Computed properties of Hf2MoSi2 (P4/mbm)

The starting structure is a calculated one from the Open Quantum Materials Database.

Method
The geometry is from r2SCAN (VASP, 450 eV cutoff) under symmetry constraints. Single-point runs followed with the hybrid HSE06 (VASP). Values from PBEsol (VASP) and the machine-learned potential MACE-MPA-0 follow a separate relaxation.

Computing times, on virtual CPUs of a shared Intel Xeon server
Method | k-points | One run
r2SCAN (VASP) | 5×5×9 | not given
r2SCAN (GPAW) | 5×5×9 | 2.6 min on 6 CPUs
PBEsol (VASP) | 5×5×9 | not given
TM (VASP) | 5×5×9 | not given
HSE06 (VASP) | 6×6×10 | not given
MACE-MPA-0 | n/a | under 1 s on 1 CPU
One run is the wall time to compute the 10-atom cell from scratch, at fixed geometry with those k-points, plus any analysis of its bands, orbitals and charges, which differs between methods. HSE06 (VASP) takes its exact exchange from every second k-point along each axis.

HSE06 tends to make a metal's bands too wide and its moments too large, so a GGA is often nearer to measurement. The density of states is a broadened average over interpolated bands, and can be 20% or more from the value at the Fermi level itself.

Structure
The crystal is tetragonal (P4/mbm). Its primitive cell in fractional coordinates:
a, b, c = 6.651, 6.651, 3.744 Å; α, β, γ = 90°, 90°, 90°
Si 0.3727 0.8727 0.5
Si 0.6273 0.1273 0.5
Si 0.1273 0.3727 0.5
Si 0.8727 0.6273 0.5
Mo 0 0 0.5
Mo 0.5 0.5 0.5
Hf 0.1746 0.6746 0
Hf 0.8254 0.3254 0
Hf 0.3254 0.1746 0
Hf 0.6746 0.8254 0

Stability
At 0 K, PBEsol finds no imaginary vibration at the zone centre.

Properties
Formation energy (eV/atom): r2SCAN gives −0.816, PBEsol gives −0.832, MACE-MPA-0 gives −0.758
Volume per atom (Å³): r2SCAN gives 16.56, PBEsol gives 16.32, MACE-MPA-0 gives 16.55
Bulk modulus (GPa): PBEsol gives 187, MACE-MPA-0 gives 177
Density of states at E_F (states/eV per atom): r2SCAN gives 0.29, HSE06 gives 0.22, PBEsol gives 0.32
Shear modulus (GPa): PBEsol gives 121, MACE-MPA-0 gives 96
Debye temperature from elasticity (K): PBEsol gives 444, MACE-MPA-0 gives 399

It has no band gap in r2SCAN, and the states at the Fermi level are mainly Mo d and Hf d. It has none in HSE06 either.